MoNbS4 (Cmmm)

MoNbS4 was modelled from VSnS4 (Cmmm; itself made from SnO2 by substitution) by replacing V by Mo, then replacing Sn by Nb.

Method
r2SCAN: meta-GGA DFT (VASP), gave the structure
PBEsol: plane-wave DFT (VASP), relaxed for itself
PET-OMat-S: machine-learned potential, relaxed for itself

Computing times, on virtual CPUs of a shared server
Method | k-points | One run
r2SCAN (VASP) | 6×6×9 | 3.3 min on 1 CPU
PBEsol (VASP) | 6×6×9 | 89 s on 1 CPU
LAK (VASP) | 6×6×9 | 4.3 min on 1 CPU
PET-OMat-S | n/a | under 1 s on 1 CPU
One run is the wall time to compute the 6-atom cell from scratch, at fixed geometry with those k-points, plus any analysis of its bands, orbitals and charges, which differs between methods.

The cell's proportions changed by 27% as it relaxed. A machine-learned potential finds that this structure, once disturbed, distorts and gains at least 39 meV per atom. The density of states is a broadened average over interpolated bands, and can be 20% or more from the value at the Fermi level itself. The formation energy's elemental references include the S8 molecule.

Structure
The crystal is orthorhombic (Cmmm). Its primitive cell in JSON:
{"lattice_angstrom": [[4.1869, -4.2144, 0.0], [4.1869, 4.2144, 0.0], [0.0, 0.0, 3.3009]], "species": ["S", "S", "S", "S", "Mo", "Nb"], "fractional": [[0.2116, 0.2116, 0.5], [0.7884, 0.7884, 0.5], [0.7047, 0.2953, 0.0], [0.2953, 0.7047, 0.0], [0.5, 0.5, 0.5], [0.0, 0.0, 0.0]]}

Properties
Property | r2SCAN | PBEsol | PET-OMat-S
Formation energy (eV/atom) | −0.811 | −0.750 | −0.658
Volume per atom (Å³) | 19.42 | 18.81 | 19.52
Density of states at E_F (states/eV per atom) | 0.64 | 0.64 | n/a

It has no band gap in r2SCAN, and the states at the Fermi level are mainly Mo d, S p and Nb d.

Stability
At 0 K, PET-OMat-S finds almost no stiffness against one strain.